NbCu6Al5 (Cmmm)

This crystal was derived from TaRu6Al5 (Cmmm) by replacing Ru by Cu, then replacing Ta by Nb.

How was it computed?
The geometry is from r2SCAN (500 eV cutoff) under symmetry constraints. Values from the hybrid HSE06, PBEsol and the machine-learned potential PET-MAD-S 1.6 follow a separate relaxation.

Computing times, on virtual CPUs of a shared AMD EPYC server
Method | k-points | One run
r2SCAN | 8×8×5 | 78 s on 1 CPU
PBEsol | 8×8×5 | 60 s on 1 CPU
r2SCAN+rVV10+SOC | 8×8×5 | 90 s on 2 CPUs
HSE06 | 8×8×5 | 65 s on 8 CPUs
PET-MAD-S 1.6 | n/a | under 1 s on 1 CPU
One run is the wall time to compute the 12-atom cell from scratch, at fixed geometry with those k-points, plus any analysis of its bands, orbitals and charges, which differs between methods.

HSE06 tends to make a metal's bands too wide and its moments too large, so a GGA is often nearer to measurement. The density of states is a broadened average over interpolated bands, and can be 20% or more from the value at the Fermi level itself.

Where are the atoms?
The crystal is orthorhombic, Cmmm (No. 65), with a = 4.015 Å, b = 12.228 Å, c = 6.544 Å. Its sites are Al 2d (0, 0, 1/2), 4i (0, 0.3395, 0), 4j (0, 0.3286, 1/2); Cu 4l (0, 1/2, 0.279), 8n (0, 0.1718, 0.251); Nb 2a (0, 0, 0).

What does the calculation predict?
Property | Method and value
Formation energy (eV/atom) | r2SCAN gives −0.163, HSE06 gives −0.147, PBEsol gives −0.157, PET-MAD-S 1.6 gives −0.158
Volume per atom (Å³) | r2SCAN gives 13.39, HSE06 gives 13.69, PBEsol gives 13.35, PET-MAD-S 1.6 gives 13.40
Density of states within 0.4 eV of E_F (states/eV per atom) | r2SCAN gives 0.36, HSE06 gives 0.29, PBEsol gives 0.41
Highest phonon at Γ (cm⁻¹) | PBEsol gives 374, PET-MAD-S 1.6 gives 380

It has no band gap in r2SCAN, and the states at the Fermi level are mainly Nb d and Al p. It has none in HSE06 either.

What is known of its stability?
At 0 K, PBEsol finds it unstable against strain.